Relaxed structures: SnSeTe

Hydrostatic pressure was applied to SnSeTe. The atoms and the lattice relaxed at each pressure.

SnSeTe (P63mc), unstable to distortion according to a learned potential, relaxed in PBE+D3(BJ) (GPAW):
{"group": "P6_3mc", "cell": {"a": 3.975, "c": 11.924}, "sites": [["Se", "2b", "1/3", "2/3", 0.9015], ["Sn", "2b", "1/3", "2/3", 0.256], ["Te", "2b", "1/3", "2/3", 0.5925]]}

SnSeTe (P63mc), unstable to distortion according to a learned potential, relaxed in vdW-DF-C09 (SIESTA):
{"group": "P6_3mc", "cell": {"a": 4.024, "c": 12.108}, "sites": [["Se", "2b", "1/3", "2/3", 0.9012], ["Sn", "2b", "1/3", "2/3", 0.2562], ["Te", "2b", "1/3", "2/3", 0.5927]]}

SnSeTe (P63mc), at 0.5 GPa, relaxed in PBE+D3(BJ) (GPAW):
{"group": "P6_3mc", "cell": {"a": 3.959, "c": 11.906}, "sites": [["Se", "2b", "1/3", "2/3", 0.9018], ["Sn", "2b", "1/3", "2/3", 0.256], ["Te", "2b", "1/3", "2/3", 0.5922]]}

SnSeTe (P63mc), at 0.5 GPa, relaxed in LDA (VASP):
{"group": "P6_3mc", "cell": {"a": 3.938, "c": 11.799}, "sites": [["Se", "2b", "1/3", "2/3", 0.9021], ["Sn", "2b", "1/3", "2/3", 0.2563], ["Te", "2b", "1/3", "2/3", 0.5917]]}

SnSeTe (P63mc), at 0.5 GPa, relaxed in vdW-DF-C09 (SIESTA):
{"group": "P6_3mc", "cell": {"a": 4.008, "c": 12.095}, "sites": [["Se", "2b", "1/3", "2/3", 0.9013], ["Sn", "2b", "1/3", "2/3", 0.2562], ["Te", "2b", "1/3", "2/3", 0.5926]]}

SnSeTe (P63mc), at 1 GPa, relaxed in PBE+D3(BJ) (GPAW):
{"group": "P6_3mc", "cell": {"a": 3.942, "c": 11.891}, "sites": [["Se", "2b", "1/3", "2/3", 0.902], ["Sn", "2b", "1/3", "2/3", 0.256], ["Te", "2b", "1/3", "2/3", 0.592]]}

SnSeTe (P63mc), at 1 GPa, relaxed in LDA (VASP):
{"group": "P6_3mc", "cell": {"a": 3.923, "c": 11.786}, "sites": [["Se", "2b", "1/3", "2/3", 0.9023], ["Sn", "2b", "1/3", "2/3", 0.2563], ["Te", "2b", "1/3", "2/3", 0.5914]]}

SnSeTe (P63mc), at 1 GPa, relaxed in vdW-DF-C09 (SIESTA):
{"group": "P6_3mc", "cell": {"a": 3.994, "c": 12.078}, "sites": [["Se", "2b", "1/3", "2/3", 0.9015], ["Sn", "2b", "1/3", "2/3", 0.2561], ["Te", "2b", "1/3", "2/3", 0.5924]]}

SnSeTe (P63mc), at 1.5 GPa, relaxed in PBE+D3(BJ) (GPAW):
{"group": "P6_3mc", "cell": {"a": 3.927, "c": 11.879}, "sites": [["Se", "2b", "1/3", "2/3", 0.9022], ["Sn", "2b", "1/3", "2/3", 0.2561], ["Te", "2b", "1/3", "2/3", 0.5917]]}

SnSeTe (P63mc), at 1.5 GPa, relaxed in LDA (VASP):
{"group": "P6_3mc", "cell": {"a": 3.909, "c": 11.776}, "sites": [["Se", "2b", "1/3", "2/3", 0.9025], ["Sn", "2b", "1/3", "2/3", 0.2563], ["Te", "2b", "1/3", "2/3", 0.5912]]}

SnSeTe (P63mc), at 1.5 GPa, relaxed in vdW-DF-C09 (SIESTA):
{"group": "P6_3mc", "cell": {"a": 3.976, "c": 12.068}, "sites": [["Se", "2b", "1/3", "2/3", 0.9016], ["Sn", "2b", "1/3", "2/3", 0.2562], ["Te", "2b", "1/3", "2/3", 0.5922]]}
